Tetragonal ZrRu2Sb from first principles

This crystal was built from HfRu2Sb (P4/mmm) by replacing Hf by Zr.

r2SCAN: meta-GGA DFT (our DFT code), gave the structure
PBEsol: plane-wave DFT (our DFT code), relaxed for itself

Computing times, on virtual CPUs of a shared AMD EPYC server
Method | k-points | One run
r2SCAN (our DFT code) | 9×9×11 | 35 s on 1 CPU
PBEsol (our DFT code) | 9×9×11 | 25 s on 1 CPU
MN15-L (VASP) | 9×9×11 | not given
MS2 (VASP) | 9×9×11 | not given
HSE06 (our DFT code) | 7×7×9 | 46 s on 2 CPUs
PBEsol+DMFT (w2dynamics) | 16×12×12 | not given
One run is the wall time to compute the 4-atom cell from scratch, at fixed geometry with those k-points, plus any analysis of its bands, orbitals and charges, which differs between methods. DMFT's k-points and times are for primitive cells, which can have fewer atoms, and one run covers its bands and all the iterations of its loop.

The plasma energy is the unscreened one, from the bands' slopes on the Fermi surface, which was sampled on a fine grid of its own, and not on the k-mesh. It is not the plasmon's energy, which is shifted by transitions between bands. Among metals that have been measured, Drude fits to optical data mostly come within 10% of such values for simple and noble metals. They are up to about 40% lower for transition metals and their compounds, and lower still for strongly correlated ones. The mean over directions is a root mean square, and can be far from the value in any one direction: here the values in the basal plane and along c differ by a factor of up to 1.9. The resistivity is only the part that phonons cause in a perfect, ordered crystal, by the Boltzmann equation with harmonic phonons and no thermal expansion. In tests, half of 74 compounds measured 1.1 to 2 times r2SCAN's value, or 1.2 to 2.1 times PBEsol's, in part from their defects. A quarter measured more, carbides often several times as much, and a few about a third less than was computed. The mean over directions is the inverse of the mean conductivity, and is near a polycrystal's value.

Formation energy (eV/atom): r2SCAN gives −0.473, PBEsol gives −0.432
Volume per atom (Å³): r2SCAN gives 16.83, PBEsol gives 16.52
Resistivity from phonons at 300 K (mean over directions), in μΩ cm: r2SCAN gives 58.5, PBEsol gives 50.0
Drude plasma energy (mean over directions), in eV: r2SCAN gives 3.66, PBEsol gives 3.68

It has no band gap in r2SCAN. It has none in HSE06 either. Dynamical mean-field theory (PBEsol+DMFT in w2dynamics; U = 4.7 eV and J = 0.62 eV on Ru d; a static U of 2 eV on Sb p) describes the paramagnet at 600 K. Such results depend on U and J, and some true Mott insulators stay metals. The paramagnet is a Fermi liquid. It has a mass enhancement of 1.1 and no large unscreened d moment.

At 0 K, r2SCAN finds no imaginary vibration in a supercell of 144 atoms, though the machine-learned potential PET-MAD-S 1.6 finds it unstable, with imaginary vibration in a supercell of 64 atoms (down to 33i cm⁻¹).

The crystal is tetragonal (P4/mmm). Its primitive cell in POSCAR format:
ZrRu2Sb
1.0
4.3749 0 0
0 4.3749 0
0 0 3.517
Ru Sb Zr
2 1 1
Direct
0 0.5 0.5
0.5 0 0.5
0.5 0.5 0
0 0 0